Crystal record: Ni5PtCu10 (Cmmm)

Ni5PtCu10 was built from Ni3Cu5 (Fmmm) by replacing 16.7% of the Ni by Co in an ordered pattern, then replacing Co by Pt.

We optimised the atoms and lattice with plane-wave r2SCAN in VASP, keeping the symmetry. For comparison we relaxed it with the machine-learned potential MACE-MPA-0.

Computing times, on virtual CPUs of a shared AMD EPYC server
Method | k-points | One run
r2SCAN (VASP) | 7×6×6 | not given
r2SCAN (GPAW) | 7×6×6 | 13 min on 8 CPUs
TM (VASP) | 7×6×6 | not given
MACE-MPA-0 | n/a | under 1 s on 1 CPU
One run is the wall time to compute the 16-atom cell from scratch, at fixed geometry with those k-points, plus any analysis of its bands, orbitals and charges, which differs between methods.

The properties listed below are for a state with no moment on Ni. The density of states is a broadened average over interpolated bands, and can be 20% or more from the value at the Fermi level itself.

The crystal is orthorhombic (Cmmm). Its primitive cell in POSCAR format:
Ni5PtCu10
1.0
-5.0694 0 0
0 -3.5397 -5.085
0 -3.5397 5.085
Pt Ni Cu
1 5 10
Direct
0 0 0
0.5 0.5 0.5
0.5 0.2503 0.7497
0 0.7487 0.2513
0.5 0.7497 0.2503
0 0.2513 0.7487
0.5 0 0
0 0.5 0.5
0.746 0.6162 0.8723
0.254 0.1277 0.3838
0.254 0.3838 0.1277
0.746 0.8723 0.6162
0.746 0.3838 0.1277
0.254 0.8723 0.6162
0.254 0.6162 0.8723
0.746 0.1277 0.3838

Property | r2SCAN | MACE-MPA-0
Formation energy (eV/atom) | 0.016 | −0.004
Volume per atom (Å³) | 11.41 | 11.93
Bulk modulus (GPa) | n/a | 152
Density of states within 0.4 eV of E_F (states/eV per atom) | 0.98 | n/a

It has no band gap in r2SCAN, and the states at the Fermi level are mainly Ni d and Cu d.

At 0 K, MACE-MPA-0 finds no imaginary vibration in a supercell of 32 atoms.